Relaxed structures: YScZr

In YScZr, every Sc atom was replaced by Ti, Lu or Hf. Each began in the structure of YScZr, and the atoms and the lattice relaxed within its symmetry.

YScZr (P3m1), relaxed in BEEF-vdW (VASP):
{"group": "P3m1", "cell": {"a": 3.334, "c": 8.181}, "sites": [["Sc", "1b", "1/3", "2/3", 0.36], ["Y", "1a", 0, 0, 0], ["Zr", "1c", "2/3", "1/3", 0.667]]}

YScZr (P3m1), relaxed in LDA (GPAW):
{"group": "P3m1", "cell": {"a": 3.237, "c": 7.95}, "sites": [["Sc", "1b", "1/3", "2/3", 0.3592], ["Y", "1a", 0, 0, 0.0007], ["Zr", "1c", "2/3", "1/3", 0.6671]]}

YScZr (P3m1), relaxed in r2SCAN (our DFT code):
{"group": "P3m1", "cell": {"a": 3.348, "c": 8.234}, "sites": [["Sc", "1b", "1/3", "2/3", 0.3618], ["Y", "1a", 0, 0, 0.9978], ["Zr", "1c", "2/3", "1/3", 0.6674]]}

YScZr (P3m1), relaxed in HSE06 (our DFT code):
{"group": "P3m1", "cell": {"a": 3.36, "c": 8.271}, "sites": [["Sc", "1b", "1/3", "2/3", 0.3645], ["Y", "1a", 0, 0, 0.9955], ["Zr", "1c", "2/3", "1/3", 0.6671]]}

YScZr (P3m1), relaxed in rev-vdW-DF2 (CP2K):
{"group": "P3m1", "cell": {"a": 3.311, "c": 8.117}, "sites": [["Sc", "1b", "1/3", "2/3", 0.3604], ["Y", "1a", 0, 0, 0.9999], ["Zr", "1c", "2/3", "1/3", 0.6668]]}

YTiZr (P3m1), unstable to distortion according to a learned potential, relaxed in LDA (GPAW):
{"group": "P3m1", "cell": {"a": 3.136, "c": 7.645}, "sites": [["Ti", "1b", "1/3", "2/3", 0.3552], ["Y", "1a", 0, 0, 0.0199], ["Zr", "1c", "2/3", "1/3", 0.652]]}

YTiZr (P3m1), unstable to distortion according to a learned potential, relaxed in r2SCAN (our DFT code):
{"group": "P3m1", "cell": {"a": 3.231, "c": 7.911}, "sites": [["Ti", "1b", "1/3", "2/3", 0.3562], ["Y", "1a", 0, 0, 0.0204], ["Zr", "1c", "2/3", "1/3", 0.6503]]}

YTiZr (P3m1), unstable to distortion according to a learned potential, relaxed in HSE06 (our DFT code):
{"group": "P3m1", "cell": {"a": 3.23, "c": 7.951}, "sites": [["Ti", "1b", "1/3", "2/3", 0.3567], ["Y", "1a", 0, 0, 0.022], ["Zr", "1c", "2/3", "1/3", 0.6484]]}

YTiZr (P3m1), unstable to distortion according to a learned potential, relaxed in rev-vdW-DF2 (CP2K):
{"group": "P3m1", "cell": {"a": 3.21, "c": 7.809}, "sites": [["Ti", "1b", "1/3", "2/3", 0.356], ["Y", "1a", 0, 0, 0.0201], ["Zr", "1c", "2/3", "1/3", 0.6509]]}

YLuZr (P3m1), relaxed in LDA (GPAW):
{"group": "P3m1", "cell": {"a": 3.28, "c": 8.095}, "sites": [["Lu", "1b", "1/3", "2/3", 0.3589], ["Y", "1a", 0, 0, 0.9965], ["Zr", "1c", "2/3", "1/3", 0.6716]]}

YLuZr (P3m1), relaxed in r2SCAN (our DFT code):
{"group": "P3m1", "cell": {"a": 3.397, "c": 8.396}, "sites": [["Lu", "1b", "1/3", "2/3", 0.3616], ["Y", "1a", 0, 0, 0.9934], ["Zr", "1c", "2/3", "1/3", 0.672]]}

YLuZr (P3m1), relaxed in HSE06 (our DFT code):
{"group": "P3m1", "cell": {"a": 3.426, "c": 8.466}, "sites": [["Lu", "1b", "1/3", "2/3", 0.3637], ["Y", "1a", 0, 0, 0.9899], ["Zr", "1c", "2/3", "1/3", 0.6735]]}

YHfZr (P3m1), relaxed in BEEF-vdW (VASP):
{"group": "P3m1", "cell": {"a": 3.286, "c": 8.139}, "sites": [["Hf", "1b", "1/3", "2/3", 0.3561], ["Y", "1a", 0, 0, 0.011], ["Zr", "1c", "2/3", "1/3", 0.6599]]}

YHfZr (P3m1), relaxed in LDA (GPAW):
{"group": "P3m1", "cell": {"a": 3.195, "c": 7.913}, "sites": [["Hf", "1b", "1/3", "2/3", 0.3552], ["Y", "1a", 0, 0, 0.0115], ["Zr", "1c", "2/3", "1/3", 0.6603]]}

YHfZr (P3m1), relaxed in r2SCAN (our DFT code):
{"group": "P3m1", "cell": {"a": 3.291, "c": 8.165}, "sites": [["Hf", "1b", "1/3", "2/3", 0.357], ["Y", "1a", 0, 0, 0.0113], ["Zr", "1c", "2/3", "1/3", 0.6586]]}

YHfZr (P3m1), relaxed in HSE06 (our DFT code):
{"group": "P3m1", "cell": {"a": 3.307, "c": 8.207}, "sites": [["Hf", "1b", "1/3", "2/3", 0.3592], ["Y", "1a", 0, 0, 0.0096], ["Zr", "1c", "2/3", "1/3", 0.6583]]}

YHfZr (P3m1), relaxed in rev-vdW-DF2 (CP2K):
{"group": "P3m1", "cell": {"a": 3.272, "c": 8.072}, "sites": [["Hf", "1b", "1/3", "2/3", 0.357], ["Y", "1a", 0, 0, 0.011], ["Zr", "1c", "2/3", "1/3", 0.6591]]}

YTiZr (P3m1), held on the lattice of YScZr, relaxed in PBEsol (our DFT code):
{"group": "P3m1", "cell": {"a": 3.283, "c": 8.067}, "sites": [["Ti", "1b", "1/3", "2/3", 0.3596], ["Y", "1a", 0, 0, 0.021], ["Zr", "1c", "2/3", "1/3", 0.6465]]}

YTiZr (P3m1), held on the lattice of YScZr, relaxed in LDA (GPAW):
{"group": "P3m1", "cell": {"a": 3.237, "c": 7.95}, "sites": [["Ti", "1b", "1/3", "2/3", 0.3591], ["Y", "1a", 0, 0, 0.0213], ["Zr", "1c", "2/3", "1/3", 0.6466]]}

YTiZr (P3m1), held on the lattice of YScZr, relaxed in r2SCAN (our DFT code):
{"group": "P3m1", "cell": {"a": 3.347, "c": 8.237}, "sites": [["Ti", "1b", "1/3", "2/3", 0.3598], ["Y", "1a", 0, 0, 0.0216], ["Zr", "1c", "2/3", "1/3", 0.6455]]}

YTiZr (P3m1), held on the lattice of YScZr, relaxed in HSE06 (our DFT code):
{"group": "P3m1", "cell": {"a": 3.359, "c": 8.273}, "sites": [["Ti", "1b", "1/3", "2/3", 0.3602], ["Y", "1a", 0, 0, 0.0235], ["Zr", "1c", "2/3", "1/3", 0.6433]]}

YTiZr (P3m1), held on the lattice of YScZr, relaxed in rev-vdW-DF2 (CP2K):
{"group": "P3m1", "cell": {"a": 3.311, "c": 8.116}, "sites": [["Ti", "1b", "1/3", "2/3", 0.3596], ["Y", "1a", 0, 0, 0.0213], ["Zr", "1c", "2/3", "1/3", 0.646]]}
